Relaxed structures: TiSSe

One point defect at a time was put into a sheet of TiSSe: S vacancy; Se vacancy. The perfect cell has 36 atoms. Its lattice was held, and the atoms relaxed.

A neutral S vacancy in a sheet of TiSSe, 36-atom cell, spin-polarized, relaxed in PBE:
35
Lattice="-10.4153 6.0133 0 0 -12.0265 0 0 0 15.9825" pbc="T T F"
S -3.472 -6.013 6.398
S -6.944 0 6.398
S -1.646 -9.015 6.533
S -6.984 -6.093 6.533
S 0 -5.935 6.453
S -8.769 -3.002 6.533
S -5.276 -3.046 6.453
S -1.785 -2.931 6.533
S -3.431 -0.08 6.533
S -5.14 2.967 6.453
S -8.631 3.082 6.533
Ti -5.096 -7.066 7.811
Ti -1.748 -6.894 7.811
Ti -7.015 -4.05 7.813
Ti -3.571 -4.08 7.811
Ti 0 -3.926 7.813
Ti -5.319 -1.053 7.811
Ti -8.667 -0.88 7.811
Ti -6.844 1.933 7.811
Ti -3.4 1.963 7.813
Ti 0 -9.671 8.1
Ti -2.04 -1.178 8.1
Ti -8.375 4.835 8.1
Se -3.455 -8.019 9.441
Se -8.727 -5.039 9.421
Se -5.217 -5.025 9.441
Se -1.744 -4.996 9.441
Se -6.961 -2.005 9.441
Se 0 -1.949 9.421
Se -8.672 1.018 9.441
Se -5.198 0.988 9.441
Se -1.688 0.975 9.421
Se 0 -7.829 9.579
Se -3.635 -2.099 9.579
Se -6.78 3.915 9.579

A neutral Se vacancy in a sheet of TiSSe, 36-atom cell, spin-polarized, relaxed in PBE:
35
Lattice="-10.4153 6.0133 0 0 -12.0265 0 0 0 15.9825" pbc="T T F"
S -1.736 -3.168 6.408
S -8.539 -2.926 6.408
S -5.348 3.088 6.408
S -6.963 -5.991 6.531
S -3.481 -6.041 6.531
S -5.179 -3.001 6.531
S -10.406 -0.028 6.531
S -6.924 0.022 6.531
S -8.708 3.013 6.531
S -1.736 -9.105 6.578
S -3.398 0.043 6.578
S -0.074 0.043 6.578
Ti -10.145 -3.853 7.681
Ti -1.736 -1.314 7.681
Ti -3.742 2.16 7.681
Ti -1.736 -7.085 7.878
Ti -5.307 -6.948 7.906
Ti -3.48 -4.129 7.906
Ti -6.835 -3.956 7.906
Ti -5.148 -0.968 7.878
Ti -8.58 -0.935 7.906
Ti -10.407 1.884 7.906
Ti -7.052 2.057 7.906
Ti -8.739 5.046 7.878
Se -3.493 -8.111 9.45
Se -8.75 -4.946 9.45
Se -10.394 -2.098 9.45
Se -3.38 -1.976 9.45
Se -0.091 -1.976 9.45
Se -5.137 1.067 9.45
Se -1.736 -5.088 9.522
Se -6.877 -1.966 9.522
Se -7.01 4.047 9.522
Se -5.208 -5.011 9.561
Se -8.679 1.002 9.561
